Relaxed structures: La2CuO4

In La2CuO4, one La atom in 10 was replaced by Na or Nb. All runs used one cell of 35 atoms, in which the atoms and the lattice relaxed.

La2CuO4 (I4/mmm), relaxed in HSE12:
{"group": "I4/mmm", "cell": {"a": 3.987, "c": 12.551}, "sites": [["Cu", "2a", 0, 0, 0], ["La", "4e", 0, 0, 0.3513], ["O", "4c", 0, 0.5, 0], ["O", "4d", 0, 0.5, 0.25]]}

Na substituting for La in La2CuO4 (I4/mmm), 1 in 10, relaxed in r2SCAN:
{"group": "I4", "cell": {"a": 8.858, "c": 12.747}, "sites": [["Cu", "2a", 0, 0, 0.3982], ["Cu", "8c", 0.0982, 0.2959, 0.8988], ["La", "2a", 0, 0, 0.047], ["La", "8c", 0.0987, 0.2986, 0.5501], ["La", "8c", 0.1048, 0.3009, 0.2515], ["Na", "2a", 0, 0, 0.7424], ["O", "4b", 0, 0.5, 0.152], ["O", "4b", 0, 0.5, 0.3986], ["O", "8c", 0.0972, 0.7995, 0.1512], ["O", "8c", 0.0993, 0.799, 0.3987], ["O", "8c", 0.1032, 0.7964, 0.6464], ["O", "8c", 0.1032, 0.7951, 0.9062]]}

Na substituting for La in La2CuO4 (I4/mmm), 1 in 10, relaxed in PBEsol:
{"group": "I4", "cell": {"a": 8.798, "c": 12.614}, "sites": [["Cu", "2a", 0, 0, 0.3981], ["Cu", "8c", 0.0981, 0.2959, 0.8987], ["La", "2a", 0, 0, 0.0466], ["La", "8c", 0.0987, 0.2989, 0.5493], ["La", "8c", 0.1043, 0.3007, 0.252], ["Na", "2a", 0, 0, 0.7433], ["O", "4b", 0, 0.5, 0.152], ["O", "4b", 0, 0.5, 0.3986], ["O", "8c", 0.0972, 0.7996, 0.1511], ["O", "8c", 0.099, 0.7988, 0.3986], ["O", "8c", 0.1034, 0.7959, 0.6463], ["O", "8c", 0.1037, 0.7942, 0.9067]]}

Na substituting for La in La2CuO4 (I4/mmm), 1 in 10, relaxed in HSE06:
{"group": "I4", "cell": {"a": 8.843, "c": 12.802}, "sites": [["Cu", "2a", 0, 0, 0.3981], ["Cu", "8c", 0.0987, 0.2961, 0.8998], ["La", "2a", 0, 0, 0.0506], ["La", "8c", 0.0983, 0.2987, 0.5527], ["La", "8c", 0.1059, 0.301, 0.249], ["Na", "2a", 0, 0, 0.7349], ["O", "4b", 0, 0.5, 0.1532], ["O", "4b", 0, 0.5, 0.3986], ["O", "8c", 0.0954, 0.7992, 0.1516], ["O", "8c", 0.1006, 0.7989, 0.3985], ["O", "8c", 0.1034, 0.7955, 0.9071], ["O", "8c", 0.1053, 0.794, 0.6444]]}

Na substituting for La in La2CuO4 (I4/mmm), 1 in 10, relaxed in HSE12:
{"group": "I4", "cell": {"a": 8.825, "c": 12.811}, "sites": [["Cu", "2a", 0, 0, 0.3983], ["Cu", "8c", 0.0989, 0.2963, 0.9002], ["La", "2a", 0, 0, 0.0509], ["La", "8c", 0.0982, 0.2987, 0.5532], ["La", "8c", 0.1066, 0.3012, 0.2487], ["Na", "2a", 0, 0, 0.7322], ["O", "4b", 0, 0.5, 0.1536], ["O", "4b", 0, 0.5, 0.3986], ["O", "8c", 0.0948, 0.799, 0.1517], ["O", "8c", 0.1021, 0.7978, 0.3986], ["O", "8c", 0.1035, 0.7964, 0.9071], ["O", "8c", 0.1056, 0.7935, 0.644]]}

Nb substituting for La in La2CuO4 (I4/mmm), 1 in 10, relaxed in r2SCAN:
35
Lattice="-2.0089 6.0829 6.3226 -6.0342 -1.8872 6.1832 6.0205 2.1081 6.2416" pbc="T T T"
O -1.935 -0.014 2.961
O -0.021 2.093 3.18
O -2.063 0.059 6.115
Cu 1.992 2.216 6.226
O -4.019 2.129 6.315
Cu -2.064 2.101 6.296
O -0.116 2.1 6.321
O -2.142 4.233 6.36
O 1.84 4.147 6.464
La -4.145 0.084 7.982
La 3.993 4.221 8.031
La -0.014 4.136 8.142
La -4.002 4.034 8.176
O -2.019 0.277 9.176
O 1.963 4.103 9.445
O -0.188 2.019 9.532
O -0.06 6.091 9.454
O -3.835 2.017 9.575
O -2.018 3.813 9.673
Nb -1.996 1.88 10.231
La 2.056 2.128 10.671
La -2.06 6.126 10.748
La 1.978 6.113 10.736
La -6.103 2.126 10.756
O -2.023 0.759 11.85
Cu -0.05 0.341 12.357
O 0.084 2.282 12.522
Cu -4.039 4.19 12.532
Cu 0.008 4.251 12.531
O -6.089 4.198 12.565
O 0.114 6.341 12.576
O -1.965 4.33 12.651
La -1.919 6.189 14.285
O -2.08 4.263 15.663
O 0.032 6.199 15.667

Nb substituting for La in La2CuO4 (I4/mmm), 1 in 10, relaxed in PBEsol:
35
Lattice="-2.0015 6.0341 6.2517 -5.9826 -1.8812 6.1319 5.9482 2.0826 6.1639" pbc="T T T"
O -1.928 -0.013 2.944
O -0.023 2.074 3.133
O 3.94 2.588 5.637
O -2.049 0.067 6.072
Cu 1.964 2.183 6.144
Cu -2.044 2.084 6.231
O -0.094 2.069 6.243
O -3.995 2.102 6.252
O -2.117 4.172 6.296
O 1.806 4.11 6.373
La -4.11 0.079 7.901
La 3.933 4.176 7.935
La -0.036 4.098 8.048
La -3.975 3.995 8.094
O -2.013 0.256 9.112
O 1.927 4.066 9.333
O -0.075 6.044 9.341
O -0.198 2.003 9.416
O -3.811 2 9.476
O -2.01 3.791 9.577
Nb -1.984 1.867 10.155
La -6.051 2.103 10.649
La 2.016 2.101 10.553
La -2.053 6.08 10.633
La 1.938 6.057 10.616
Cu -0.082 0.308 12.222
O 0.036 2.249 12.353
O -6.049 4.158 12.437
Cu -4.019 4.152 12.403
Cu -0.024 4.206 12.392
O 0.084 6.261 12.437
O -1.984 4.282 12.513
La -1.936 6.127 14.135
O -2.084 4.212 15.495
O 0.003 6.138 15.497

Nb substituting for La in La2CuO4 (I4/mmm), 1 in 10, relaxed in HSE06:
35
Lattice="-1.9916 6.1157 6.33 -6.0899 -1.8861 6.1453 6.1097 2.1619 6.253" pbc="T T T"
O -1.942 -0.001 2.929
O -0.013 2.101 3.173
O -2.096 -0.111 6.01
Cu -2.125 2.086 6.304
O -0.253 2.108 6.295
O -4.023 2.174 6.339
Cu 2.071 2.256 6.31
O -2.278 4.452 6.316
O 1.829 4.159 6.527
La -4.156 0.077 7.989
La 4.071 4.309 8.064
La -4.018 4.059 8.172
La 0.033 4.182 8.174
O -1.993 0.301 9.107
O -0.148 2.063 9.485
O 2.033 4.163 9.471
O -0.021 6.127 9.495
O -3.841 2.022 9.55
O -2.014 3.841 9.618
Nb -1.975 1.922 10.121
La 2.145 2.153 10.646
La -6.165 2.107 10.737
La -2.074 6.165 10.744
La 2.061 6.17 10.74
O -1.881 1.006 11.781
Cu -0.034 0.494 12.309
O 0.253 2.365 12.521
Cu -4.052 4.141 12.479
Cu 0.138 4.333 12.549
O -6.278 4.198 12.57
O 0.232 6.463 12.62
O -1.761 4.406 12.658
La -1.843 6.258 14.269
O -2.041 4.321 15.643
O 0.093 6.261 15.682

Nb substituting for La in La2CuO4 (I4/mmm), 1 in 10, relaxed in HSE12:
35
Lattice="-1.9903 6.1203 6.3243 -6.1177 -1.8852 6.1274 6.1456 2.1763 6.2476" pbc="T T T"
O -1.945 0.007 2.919
O -0.001 2.102 3.156
O -2.11 -0.19 5.97
Cu -2.146 2.072 6.306
O -0.289 2.102 6.277
O -4.03 2.185 6.335
Cu 2.101 2.249 6.316
O -2.374 4.567 6.298
O 1.817 4.141 6.512
La -4.155 0.07 7.982
La 4.101 4.33 8.061
La -4.029 4.069 8.157
La 0.049 4.187 8.175
O -1.989 0.308 9.101
O -3.843 2.024 9.533
O -0.144 2.075 9.467
O 2.059 4.173 9.455
O -0.007 6.129 9.497
O -2.014 3.852 9.591
Nb -1.974 1.947 10.089
La 2.183 2.157 10.628
La -6.183 2.092 10.715
La -2.084 6.169 10.737
La 2.09 6.179 10.726
O -1.847 1.106 11.776
Cu -0.052 0.563 12.278
Cu -4.067 4.093 12.434
O 0.308 2.398 12.488
Cu 0.189 4.359 12.535
O -6.393 4.193 12.56
O -1.672 4.427 12.644
O 0.271 6.469 12.614
La -1.83 6.273 14.254
O -2.031 4.332 15.619
O 0.108 6.276 15.664
